MgYIr2In2 (P-3m1)

MgYIr2In2 was derived from MgYIr2Ga2 (P-3m1) by replacing Ga by In.

Method
We optimised the atoms and lattice with plane-wave r2SCAN in our DFT code, keeping the symmetry. For comparison we relaxed it with the hybrid HSE06 (our DFT code) and PBEsol (our DFT code).

Computing times, on virtual CPUs of a shared AMD EPYC server
Method | k-points | One run
r2SCAN (our DFT code) | 11×11×6 | 61 s on 1 CPU
r2SCAN (VASP) | 11×11×6 | not given
PBEsol (our DFT code) | 11×11×6 | 37 s on 1 CPU
mTASK (VASP) | 11×11×6 | not given
revTPSS (VASP) | 11×11×6 | not given
HSE06 (our DFT code) | 9×9×5 | 57 s on 6 CPUs
HSE12s (our DFT code) | 9×9×5 | 58 s on 6 CPUs
One run is the wall time to compute the 6-atom cell from scratch, at fixed geometry with those k-points, plus any analysis of its bands, orbitals and charges, which differs between methods.

A machine-learned potential finds that this structure, once disturbed, distorts and gains at least 52 meV per atom. HSE06 tends to make a metal's bands too wide and its moments too large, so a GGA is often nearer to measurement. The density of states is a broadened average over interpolated bands, and can be 20% or more from the value at the Fermi level itself.

Structure
data_MgYIr2In2
_symmetry_space_group_name_H-M 'P-3m1'
_symmetry_Int_Tables_number 164
_cell_length_a 4.61
_cell_length_b 4.61
_cell_length_c 6.456
_cell_angle_alpha 90
_cell_angle_beta 90
_cell_angle_gamma 120
loop_
_atom_site_label
_atom_site_fract_x
_atom_site_fract_y
_atom_site_fract_z
Mg1 0 0 0.5
In1 0.6667 0.3333 0.2857
Y1 0 0 0
Ir1 0.3333 0.6667 0.2717

Properties
Property | Method and value
Formation energy (eV/atom) | r2SCAN gives −0.489, HSE06 gives −0.498, PBEsol gives −0.384
Volume per atom (Å³) | r2SCAN gives 19.80, HSE06 gives 19.70, PBEsol gives 19.28
Bulk modulus (GPa) | HSE06 gives 104, PBEsol gives 109
Density of states at E_F (states/eV per atom) | r2SCAN gives 0.37, HSE06 gives 0.32, PBEsol gives 0.40

It has no band gap in r2SCAN. It has none in HSE06 or HSE12s either. Local-orbital BLYP in the program SIESTA disagrees on the volume per atom, giving 21.28 Å³.

Stability
At 0 K, r2SCAN finds no imaginary vibration at the zone centre, though the machine-learned potential SevenNet-0 finds it unstable, with imaginary vibration in a supercell of 48 atoms (down to 41i cm⁻¹).